Crystal record: Fe2CoPd2Ni (P4mm)

Fe2CoPd2Ni was built from Fe2CoPt2Ni (P4mm; itself made from FePt by substitution) by replacing Pt by Pd.

r2SCAN: meta-GGA DFT (our DFT code), gave the structure
HSE06: hybrid DFT (our DFT code), relaxed for itself
PBEsol: plane-wave DFT (our DFT code), relaxed for itself
PBEsol+SOC: plane-wave DFT (VASP), at the r2SCAN geometry

Computing times, on virtual CPUs of a shared AMD EPYC server
Method | k-points | One run
r2SCAN (our DFT code) | 15×15×4 | 3.5 min on 1 CPU
PBEsol (our DFT code) | 15×15×4 | 1.7 min on 1 CPU
PBEsol+SOC (VASP) | 15×15×4 | not given
MS1 (VASP) | 15×15×4 | not given
r2SCAN+rVV10 (our DFT code) | 15×15×4 | 1.9 min on 1 CPU
HSE06 (our DFT code) | 12×12×3 | 2.2 min on 8 CPUs
PBEsol+DMFT (w2dynamics) | 18×18×4 | not given
One run is the wall time to compute the 6-atom cell from scratch, at fixed geometry with those k-points, plus any analysis of its bands, orbitals and charges, which differs between methods. DMFT's k-points and times are for primitive cells, which can have fewer atoms, and one run covers its bands and all the iterations of its loop.

r2SCAN tends to overstate a metal's moments. HSE06 tends to make a metal's bands too wide and its moments too large, so a GGA is often nearer to measurement. The density of states is a broadened average over interpolated bands, and can be 20% or more from the value at the Fermi level itself. Bulk Fe2CoPd2Ni was computed with parallel spins. At its relaxed geometry under PBEsol, the lower of two antiparallel starts ends about 25 meV per magnetic atom higher, and no other order was tried.

The crystal is tetragonal (P4mm). Its primitive cell in POSCAR format:
Fe2CoPd2Ni
1.0
2.6438 0 0
0 2.6438 0
0 0 10.9262
Fe Co Ni Pd
2 1 1 2
Direct
0 0 0.9984
0 0 0.3494
0 0 0.6514
0.5 0.5 0.5038
0.5 0.5 0.1735
0.5 0.5 0.8236

Property | r2SCAN | HSE06 | PBEsol | PBEsol+SOC
Formation energy (eV/atom) | −0.048 | −0.247 | 0.024 | n/a
Spin moment per atom (μB) | 1.58 | 1.68 | 1.47 | 1.49
Volume per atom (Å³) | 12.73 | 13.31 | 12.29 | n/a
Bulk modulus (GPa) | n/a | n/a | 207 | n/a
Density of states at E_F (states/eV per atom) | 0.85 | 0.46 | 0.97 | 1.05
Shear modulus (GPa) | n/a | n/a | 94 | n/a
Debye temperature from elasticity (K) | n/a | n/a | 442 | n/a

It has no band gap in r2SCAN. It has none in HSE06 either. The force field EAM disagrees on the shear modulus, giving 55 GPa. Dynamical mean-field theory (PBEsol+DMFT in w2dynamics; U = 7.3 eV and J = 0.88 eV on Co d; U = 6.6 eV and J = 0.82 eV on Fe d; U = 8.5 eV and J = 0.93 eV on Ni d; U = 5.1 eV and J = 0.7 eV on Pd d) describes the paramagnet at 600 K. Such results depend on U and J. The paramagnet is a bad metal, in which d electrons of Fe scatter too strongly to form quasiparticles, so it has no mass enhancement. It has unscreened d moments of up to 2.7 μB.

At 0 K, r2SCAN finds no imaginary vibration at the zone centre.